TaCoGe2Si2 (R3m)

This crystal was derived from TiCoGe2Si2 (R3m; itself made from CoNiSi4 by substitution) by replacing Ti by Ta.

How was it computed?
PBE: plane-wave DFT (VASP), gave the structure
MACE-MPA-0: machine-learned potential, relaxed for itself

Computing times, on virtual CPUs of a shared server
Method | k-points | One run
PBE (VASP) | 10×10×10 | not given
r2SCAN (GPAW) | 10×10×10 | 8.5 min on 8 CPUs
MACE-MPA-0 | n/a | under 1 s on 1 CPU
One run is the wall time to compute the 6-atom cell from scratch, at fixed geometry with those k-points, plus any analysis of its bands, orbitals and charges, which differs between methods.

The density of states is a broadened average over interpolated bands, and can be 20% or more from the value at the Fermi level itself. The properties listed below are for a state with no moment on Co.

What does the calculation predict?
Formation energy (eV/atom): PBE gives −0.131, MACE-MPA-0 gives −0.164
Volume per atom (Å³): PBE gives 15.78, MACE-MPA-0 gives 15.52
Bulk modulus (GPa): MACE-MPA-0 gives 143
Density of states at E_F (states/eV per atom): PBE gives 0.37

It has no band gap in PBE, and the states at the Fermi level are mainly Ta d and Co d.

What is known of its stability?
At 0 K, MACE-MPA-0 finds no imaginary vibration in a supercell of 24 atoms.

Where are the atoms?
Trigonal, R3m (No. 160, hexagonal axes), with a = 3.722 Å, c = 23.679 Å
Si 3a (0, 0, 0.0977), 3a (0, 0, 0.3782)
Ta 3a (0, 0, 0.4951)
Co 3a (0, 0, 0.0029)
Ge 3a (0, 0, 0.6283), 3a (0, 0, 0.8977)